Monoclinic ZnCd2WN4 from first principles

ZnCd2WN4 was derived from Zn3WN4 (Pmn21) by replacing 66.7% of the Zn by Cd in an ordered pattern.

The geometry is from r2SCAN (VASP, 520 eV cutoff) under symmetry constraints. Single-point runs followed with the hybrid HSE06@PBE (GPAW). Values from PBEsol (VASP) follow a separate relaxation.

Computing times, on virtual CPUs of a shared server
Method | k-points | One run
r2SCAN (VASP) | 4×5×5 | not given
r2SCAN (GPAW) | 4×5×5 | 37 min on 8 CPUs
PBEsol (VASP) | 4×5×5 | not given
GLLB-SC (GPAW) | 4×5×5 | 4.6 min on 6 CPUs
HSE06@PBE (GPAW) | 3×3×3 | 5.6 min on 8 CPUs
One run is the wall time to compute the 16-atom cell from scratch, at fixed geometry with those k-points, plus any analysis of its bands, orbitals and charges, which differs between methods.

The HSE06@PBE k-mesh misses a band edge, which was reached by a step of 0.10 eV along the r2SCAN bands. Spin-orbit coupling is left out of the properties listed below, though the crystal holds W.

{"space_group": "Pc (No. 7)", "abc_angstrom": [5.613, 5.884, 8.878], "angles": [90, 128.79, 90], "sites": [["N", "2a", 0.6887, 0.1916, 0.2794], ["N", "2a", 0.0862, 0.1566, 0.7197], ["N", "2a", 0.8869, 0.3718, 0.0197], ["N", "2a", 0.4189, 0.308, 0.4802], ["Cd", "2a", 0.5221, 0.1663, 0.7533], ["Zn", "2a", 0.0184, 0.1746, 0.2487], ["Cd", "2a", 0.2698, 0.6644, 0.4991], ["W", "2a", 0.7698, 0.6772, 0]]}

Method | Band gap (eV) | Formation energy (eV/atom) | Volume per atom (Å³) | Harmonic-mean electron mass (m_e)
r2SCAN | 1.80 | −0.235 | 14.28 | 0.755
HSE06@PBE | 2.52 | n/a | n/a | n/a
PBEsol | 1.45 | −0.136 | 14.05 | 0.742

In r2SCAN the gap is indirect; the valence edge is mainly N p; the conduction edge is mainly N s and Cd s.

At 0 K, the machine-learned potential PET-OMat-S finds no imaginary vibration at the zone centre.